Relaxed structures: Y2Sb

In Y2Sb, every Y atom was replaced by Ca, Cu or La. Each began in the structure of Y2Sb, and the atoms and the lattice relaxed within its symmetry.

Y2Sb (P4/nmm), relaxed in optB88-vdW (VASP):
{"group": "P4/nmm", "origin": 2, "cell": {"a": 4.467, "c": 8.451}, "sites": [["Sb", "2c", 0.25, 0.25, 0.2812], ["Y", "2a", 0.25, 0.75, 0], ["Y", "2c", 0.25, 0.25, 0.6497]]}

Y2Sb (P4/nmm), relaxed in MS-PBEl (VASP):
{"group": "P4/nmm", "origin": 2, "cell": {"a": 4.493, "c": 8.465}, "sites": [["Sb", "2c", 0.25, 0.25, 0.2784], ["Y", "2a", 0.25, 0.75, 0], ["Y", "2c", 0.25, 0.25, 0.6478]]}

Y2Sb (P4/nmm), relaxed in r2SCAN+SOC (our DFT code):
{"group": "P4/nmm", "origin": 2, "cell": {"a": 4.482, "c": 8.449}, "sites": [["Sb", "2c", 0.25, 0.25, 0.2793], ["Y", "2a", 0.25, 0.75, 0], ["Y", "2c", 0.25, 0.25, 0.6484]]}

Y2Sb (P4/nmm), relaxed in HISS (our DFT code):
{"group": "P4/nmm", "origin": 2, "cell": {"a": 4.48, "c": 8.414}, "sites": [["Sb", "2c", 0.25, 0.25, 0.2787], ["Y", "2a", 0.25, 0.75, 0], ["Y", "2c", 0.25, 0.25, 0.6486]]}

Ca2Sb (P4/nmm), relaxed in r2SCAN (our DFT code):
{"group": "P4/nmm", "origin": 2, "cell": {"a": 4.735, "c": 8.397}, "sites": [["Ca", "2a", 0.25, 0.75, 0], ["Ca", "2c", 0.25, 0.25, 0.6427], ["Sb", "2c", 0.25, 0.25, 0.2629]]}

Ca2Sb (P4/nmm), relaxed in PBEsol (our DFT code):
{"group": "P4/nmm", "origin": 2, "cell": {"a": 4.672, "c": 8.332}, "sites": [["Ca", "2a", 0.25, 0.75, 0], ["Ca", "2c", 0.25, 0.25, 0.6424], ["Sb", "2c", 0.25, 0.25, 0.2632]]}

Ca2Sb (P4/nmm), relaxed in optB88-vdW (VASP):
{"group": "P4/nmm", "origin": 2, "cell": {"a": 4.707, "c": 8.376}, "sites": [["Ca", "2a", 0.25, 0.75, 0], ["Ca", "2c", 0.25, 0.25, 0.644], ["Sb", "2c", 0.25, 0.25, 0.2647]]}

Ca2Sb (P4/nmm), relaxed in r2SCAN+SOC (our DFT code):
{"group": "P4/nmm", "origin": 2, "cell": {"a": 4.734, "c": 8.396}, "sites": [["Ca", "2a", 0.25, 0.75, 0], ["Ca", "2c", 0.25, 0.25, 0.6427], ["Sb", "2c", 0.25, 0.25, 0.2628]]}

Ca2Sb (P4/nmm), relaxed in HSE06 (our DFT code):
{"group": "P4/nmm", "origin": 2, "cell": {"a": 4.76, "c": 8.382}, "sites": [["Ca", "2a", 0.25, 0.75, 0], ["Ca", "2c", 0.25, 0.25, 0.6428], ["Sb", "2c", 0.25, 0.25, 0.2618]]}

Ca2Sb (P4/nmm), relaxed in HISS (our DFT code):
{"group": "P4/nmm", "origin": 2, "cell": {"a": 4.772, "c": 8.375}, "sites": [["Ca", "2a", 0.25, 0.75, 0], ["Ca", "2c", 0.25, 0.25, 0.6429], ["Sb", "2c", 0.25, 0.25, 0.2613]]}

Cu2Sb (P4/nmm), relaxed in optB88-vdW (VASP):
{"group": "P4/nmm", "origin": 2, "cell": {"a": 4.044, "c": 6.152}, "sites": [["Cu", "2a", 0.25, 0.75, 0], ["Cu", "2c", 0.25, 0.25, 0.7365], ["Sb", "2c", 0.25, 0.25, 0.3013]]}

Cu2Sb (P4/nmm), relaxed in MS-PBEl (VASP):
{"group": "P4/nmm", "origin": 2, "cell": {"a": 3.971, "c": 6.047}, "sites": [["Cu", "2a", 0.25, 0.75, 0], ["Cu", "2c", 0.25, 0.25, 0.7341], ["Sb", "2c", 0.25, 0.25, 0.302]]}

Cu2Sb (P4/nmm), relaxed in HSE06 (our DFT code):
{"group": "P4/nmm", "origin": 2, "cell": {"a": 4.022, "c": 6.103}, "sites": [["Cu", "2a", 0.25, 0.75, 0], ["Cu", "2c", 0.25, 0.25, 0.7288], ["Sb", "2c", 0.25, 0.25, 0.2958]]}

Cu2Sb (P4/nmm), relaxed in HISS (our DFT code):
{"group": "P4/nmm", "origin": 2, "cell": {"a": 4.014, "c": 6.086}, "sites": [["Cu", "2a", 0.25, 0.75, 0], ["Cu", "2c", 0.25, 0.25, 0.7265], ["Sb", "2c", 0.25, 0.25, 0.2936]]}

La2Sb (P4/nmm), relaxed in optB88-vdW (VASP):
{"group": "P4/nmm", "origin": 2, "cell": {"a": 4.67, "c": 9.118}, "sites": [["La", "2a", 0.25, 0.75, 0], ["La", "2c", 0.25, 0.25, 0.6421], ["Sb", "2c", 0.25, 0.25, 0.2794]]}

La2Sb (P4/nmm), relaxed in r2SCAN+SOC (our DFT code):
{"group": "P4/nmm", "origin": 2, "cell": {"a": 4.685, "c": 9.146}, "sites": [["La", "2a", 0.25, 0.75, 0], ["La", "2c", 0.25, 0.25, 0.6418], ["Sb", "2c", 0.25, 0.25, 0.2786]]}

La2Sb (P4/nmm), relaxed in HSE06 (our DFT code):
{"group": "P4/nmm", "origin": 2, "cell": {"a": 4.684, "c": 9.104}, "sites": [["La", "2a", 0.25, 0.75, 0], ["La", "2c", 0.25, 0.25, 0.6417], ["Sb", "2c", 0.25, 0.25, 0.2771]]}

La2Sb (P4/nmm), relaxed in HISS (our DFT code):
{"group": "P4/nmm", "origin": 2, "cell": {"a": 4.699, "c": 9.106}, "sites": [["La", "2a", 0.25, 0.75, 0], ["La", "2c", 0.25, 0.25, 0.6421], ["Sb", "2c", 0.25, 0.25, 0.2769]]}

Ca2Sb (P4/nmm), held on the lattice of Y2Sb, relaxed in r2SCAN (our DFT code):
{"group": "P4/nmm", "origin": 2, "cell": {"a": 4.482, "c": 8.451}, "sites": [["Ca", "2a", 0.25, 0.75, 0], ["Ca", "2c", 0.25, 0.25, 0.6409], ["Sb", "2c", 0.25, 0.25, 0.2659]]}

Ca2Sb (P4/nmm), held on the lattice of Y2Sb, relaxed in PBEsol (our DFT code):
{"group": "P4/nmm", "origin": 2, "cell": {"a": 4.414, "c": 8.373}, "sites": [["Ca", "2a", 0.25, 0.75, 0], ["Ca", "2c", 0.25, 0.25, 0.64], ["Sb", "2c", 0.25, 0.25, 0.2664]]}

Ca2Sb (P4/nmm), held on the lattice of Y2Sb, relaxed in optB88-vdW (VASP):
{"group": "P4/nmm", "origin": 2, "cell": {"a": 4.467, "c": 8.451}, "sites": [["Ca", "2a", 0.25, 0.75, 0], ["Ca", "2c", 0.25, 0.25, 0.6415], ["Sb", "2c", 0.25, 0.25, 0.2675]]}

Ca2Sb (P4/nmm), held on the lattice of Y2Sb, relaxed in r2SCAN+SOC (our DFT code):
{"group": "P4/nmm", "origin": 2, "cell": {"a": 4.482, "c": 8.448}, "sites": [["Ca", "2a", 0.25, 0.75, 0], ["Ca", "2c", 0.25, 0.25, 0.6408], ["Sb", "2c", 0.25, 0.25, 0.2659]]}

Ca2Sb (P4/nmm), held on the lattice of Y2Sb, relaxed in HSE06 (our DFT code):
{"group": "P4/nmm", "origin": 2, "cell": {"a": 4.477, "c": 8.424}, "sites": [["Ca", "2a", 0.25, 0.75, 0], ["Ca", "2c", 0.25, 0.25, 0.6407], ["Sb", "2c", 0.25, 0.25, 0.2653]]}

Ca2Sb (P4/nmm), held on the lattice of Y2Sb, relaxed in HISS (our DFT code):
{"group": "P4/nmm", "origin": 2, "cell": {"a": 4.479, "c": 8.414}, "sites": [["Ca", "2a", 0.25, 0.75, 0], ["Ca", "2c", 0.25, 0.25, 0.641], ["Sb", "2c", 0.25, 0.25, 0.2649]]}
